Relaxed structures: HfZrS3Se

The amount of P in a sheet of HfZrS3Se was varied, by putting it in place of one S atom (site 1 of 3) in cells of 36, 24 and 12 atoms. In each cell the atoms and the in-plane lattice relaxed.

A sheet of HfZrS3Se, relaxed in LDA (VASP):
6
Lattice="6.2516 0 0 0 3.6178 0 0 0 16.0753" pbc="T T F"
Se 2.094 0 6.514
S 5.198 1.809 6.706
Zr 6.243 0 8.137
Hf 3.141 1.809 8.142
S 4.134 0 9.552
S 1.071 1.809 9.554

P substituting for S (site 1 of 3) in a sheet of HfZrS3Se, 5.56% P, relaxed in LDA (VASP):
36
Lattice="6.2328 10.7957 0 -12.4656 0 0 0 0 16.0753" pbc="T T F"
Se -4.141 0.005 6.494
Se -10.381 3.608 6.503
Se -4.141 3.594 6.494
Se -4.139 7.196 6.489
Se 2.094 7.199 6.489
Se -4.148 10.786 6.503
S -7.297 1.799 6.684
S -1.06 1.799 6.71
S -7.285 5.4 6.68
S -1.048 5.379 6.693
S -1.053 8.995 6.68
S 5.185 9.015 6.693
Zr -6.256 0.001 8.123
Zr -6.256 3.597 8.123
Hf -9.335 5.395 8.14
Hf -3.092 5.39 8.136
Zr -6.244 7.213 8.117
Zr -0.011 7.181 8.117
Hf -3.102 9 8.14
Hf 3.141 9.004 8.136
Zr 0.009 0.038 8.197
Hf -9.363 1.799 8.166
Hf -3.097 1.799 8.153
Zr 0.009 3.561 8.197
S -5.178 1.799 9.549
S -5.168 5.399 9.54
S -2.103 7.192 9.549
S 4.13 7.203 9.549
S 1.065 8.996 9.54
P -11.391 1.799 9.643
S -8.336 3.613 9.561
S -2.134 3.6 9.576
S 1.087 5.423 9.566
S -5.146 8.971 9.566
S -2.103 10.781 9.561
S 4.099 10.794 9.576

P substituting for S (site 1 of 3) in a sheet of HfZrS3Se, 8.33% P, relaxed in LDA (VASP):
24
Lattice="6.225 -7.1832 0 6.225 7.1832 0 0 0 16.0753" pbc="T T F"
Se 8.313 -3.58 6.491
Se 2.089 -0.012 6.491
Se 8.309 0.005 6.486
Se 8.309 3.587 6.486
S 5.163 -5.387 6.692
S 5.178 -1.81 6.682
S 5.16 1.796 6.677
S 5.178 5.402 6.682
Hf 3.136 -1.801 8.137
Hf 9.361 -1.791 8.137
Zr 6.2 -0.008 8.118
Zr 6.2 3.599 8.118
Zr 6.235 -7.152 8.178
Zr 6.235 -3.623 8.178
Hf 3.103 1.796 8.16
Hf 9.356 1.796 8.151
S 7.283 1.796 9.545
P 7.297 -5.387 9.63
S 4.105 -3.595 9.57
S 7.307 -1.776 9.56
S 4.122 -0.013 9.561
S 10.33 0.003 9.57
S 4.122 3.605 9.561
S 7.307 5.368 9.56

P substituting for S (site 1 of 3) in a sheet of HfZrS3Se, 16.7% P, relaxed in LDA (VASP):
12
Lattice="6.1989 3.579 0 -6.1989 3.579 0 0 0 16.0753" pbc="T T F"
Se -4.121 3.565 6.468
Se 2.078 3.593 6.468
S -1.054 1.789 6.67
S -1.047 5.368 6.662
Zr -0.003 0.019 8.15
Hf -3.082 1.789 8.15
Zr -0.003 3.56 8.15
Hf -3.087 5.368 8.133
P 1.065 1.789 9.635
S -2.11 3.58 9.575
S 4.089 3.578 9.575
S 1.077 5.368 9.574
